Relaxed structures: BiSb3Se2Te4

One point defect at a time was put into BiSb3Se2Te4: Sb-on-Se antisite (6-fold site); Sb vacancy (site 1 of 3); Sb vacancy (site 3 of 3). The perfect cell has 30 atoms. Its lattice was held, and the atoms relaxed.

BiSb3Se2Te4 (Cm), relaxed in PBE+D3(BJ) (VASP):
{"group": "Cm", "cell": {"a": 7.305, "b": 4.218, "c": 19.705, "beta": 97.1}, "sites": [["Bi", "2a", 0.3013, 0.5, 0.4037], ["Sb", "2a", 0.1952, 0, 0.5894], ["Sb", "2a", 0.2032, 0.5, 0.1081], ["Sb", "2a", 0.3021, 0, 0.9045], ["Se", "2a", 0.3946, 0, 0.1824], ["Se", "2a", 0.5, 0, 0.5003], ["Te", "2a", 0.0028, 0, 0.0071], ["Te", "2a", 0.1035, 0, 0.3111], ["Te", "2a", 0.1051, 0.5, 0.8151], ["Te", "2a", 0.3921, 0.5, 0.6782]]}

A neutral Sb-on-Se antisite (6-fold site) in BiSb3Se2Te4 (Cm), 30-atom cell, spin-polarized, relaxed in PBE+D3(BJ) (VASP):
30
Lattice="0 7.3053 0 6.3266 3.6527 0 -2.1089 -1.2176 -19.5544" pbc="T T T"
Te 0.001 2.429 -19.407
Te 4.213 2.439 -19.407
Te 2.1 6.083 -19.411
Sb -0.009 -0.002 -17.439
Sb 2.103 3.646 -17.439
Sb 4.215 7.304 -17.447
Se -0.009 4.865 -15.954
Se 4.209 4.874 -15.968
Se 2.108 8.513 -15.968
Te 0.006 2.487 -13.553
Te 4.266 9.719 -13.553
Te 2.072 6.066 -13.543
Bi -0.002 0.024 -11.718
Bi 2.129 3.639 -11.718
Bi 4.208 7.3 -11.713
Sb 0.004 4.873 -9.771
Se 4.214 4.873 -9.746
Se 2.109 8.518 -9.746
Sb 0.015 2.44 -7.988
Sb 4.23 2.445 -7.988
Sb 2.105 6.085 -7.985
Te 2.07 3.679 -6.215
Te 0.004 7.258 -6.215
Te 4.256 7.328 -6.231
Te -0.002 4.869 -3.65
Te 4.22 4.874 -3.62
Te 2.114 8.523 -3.62
Sb -0.002 2.44 -1.882
Sb 2.099 6.082 -1.869
Sb 4.221 9.737 -1.882

A neutral Sb vacancy (site 1 of 3) in BiSb3Se2Te4 (Cm), 30-atom cell, spin-polarized, relaxed in PBE+D3(BJ) (VASP):
29
Lattice="0 7.3053 0 6.3266 3.6527 0 -2.1089 -1.2176 -19.5544" pbc="T T T"
Te 0.016 2.483 -19.429
Te -2.059 6.077 -19.429
Te 2.063 6.061 -19.444
Sb 0.009 0.051 -17.55
Sb 2.158 3.635 -17.55
Sb 4.185 7.287 -17.548
Se 2.114 1.233 -15.985
Se -0.001 4.87 -16.022
Se 4.234 4.867 -15.985
Te -0.013 2.43 -13.497
Te 2.097 6.081 -13.538
Te 4.207 9.732 -13.497
Bi 2.1 3.66 -11.681
Bi 0.002 7.294 -11.681
Bi 4.205 7.298 -11.652
Se 2.093 1.236 -9.727
Se -0.046 4.844 -9.741
Se 4.226 4.847 -9.727
Sb 0.001 2.429 -7.963
Sb 4.213 2.438 -7.963
Sb 2.104 6.085 -7.912
Te 2.095 3.649 -6.192
Te -0.01 7.296 -6.192
Te 4.199 7.295 -6.182
Te 0.048 4.898 -3.589
Te 4.19 4.917 -3.547
Te 2.136 8.475 -3.547
Sb 0.026 2.448 -2.004
Sb 4.242 2.451 -2.004

A neutral Sb vacancy (site 3 of 3) in BiSb3Se2Te4 (Cm), 30-atom cell, spin-polarized, relaxed in PBE+D3(BJ) (VASP):
29
Lattice="0 7.3053 0 6.3266 3.6527 0 -2.1089 -1.2176 -19.5544" pbc="T T T"
Te 0.006 2.442 -19.477
Te -2.1 6.09 -19.477
Te 2.12 6.094 -19.497
Sb 0.002 0.002 -17.471
Sb 2.112 3.654 -17.471
Sb 4.236 7.316 -17.486
Se 2.099 1.251 -15.98
Se 4.241 4.845 -15.98
Se -0.009 4.865 -15.971
Te -0.005 2.434 -13.37
Te 2.092 6.078 -13.429
Te 4.214 9.737 -13.37
Bi -0.02 0 -11.512
Bi 2.099 3.635 -11.512
Bi 4.217 7.305 -11.528
Se 2.091 1.277 -9.681
Se -0.064 4.833 -9.702
Se 4.261 4.825 -9.681
Sb -0.013 2.422 -7.9
Sb 4.2 2.43 -7.9
Te 2.097 3.734 -6.305
Te 0.065 7.254 -6.305
Te 4.144 7.263 -6.269
Te 2.124 1.265 -3.774
Te -0.014 4.862 -3.78
Te 4.267 4.859 -3.774
Sb 2.134 6.102 -2.057
Sb 0.007 2.445 -1.979
Sb 4.23 9.742 -1.979
